Trigonal La2FeScO6 from first principles

La2FeScO6 was modelled from La2FeAlO6 (R-3; itself made from LaAlO3 by substitution) by replacing Al by Sc. The last PBE run on this cell left a force of 0.42 eV/Å and a stress of 3.0 GPa, so it isn't at rest in the electronic state that this run found.

We optimised the atoms and lattice with plane-wave PBE in VASP, keeping the symmetry. We then ran r2SCAN (VASP) on the result. For comparison we relaxed it with the machine-learned potential CHGNet 0.3.0.

Computing times, on virtual CPUs of a shared server
Method | k-points | One run
PBE (VASP) | 7×7×7 | 4.8 min on 8 CPUs
r2SCAN (VASP) | 7×7×7 | 4.4 min on 8 CPUs
CHGNet 0.3.0 | n/a | under 1 s on 1 CPU
One run is the wall time to compute the 10-atom cell from scratch, at fixed geometry with those k-points, plus any analysis of its bands, orbitals and charges, which differs between methods.

The density of states is a broadened average over interpolated bands, and can be 20% or more from the value at the Fermi level itself. The spins were started parallel, and another order may lie lower.

The crystal is trigonal (R-3). Its primitive cell in fractional coordinates:
a, b, c = 5.554, 5.554, 5.554 Å; α, β, γ = 61.62°, 61.62°, 61.62°
O 0.8205 0.2599 0.6664
O 0.2599 0.6664 0.8205
O 0.6664 0.8205 0.2599
O 0.1795 0.7401 0.3336
O 0.3336 0.1795 0.7401
O 0.7401 0.3336 0.1795
Sc 0 0 0
Fe 0.5 0.5 0.5
La 0.2551 0.2551 0.2551
La 0.7449 0.7449 0.7449

Property | Method and value
Band gap (eV) | PBE gives 0.00, r2SCAN gives 1.30
Formation energy (eV/atom) | PBE gives −2.910
Spin moment per atom (μB) | PBE gives 0.10, r2SCAN gives 0.50
Volume per atom (Å³) | PBE gives 12.55, CHGNet 0.3.0 gives 12.98
Density of states at E_F (states/eV per atom) | PBE gives 0.56

It has no band gap in PBE, and the states at the Fermi level are mainly Fe d. In GPAW, PBE converged to another spin state.

At 0 K, CHGNet 0.3.0 finds it unstable, with imaginary vibration at the zone centre (down to 51i cm⁻¹).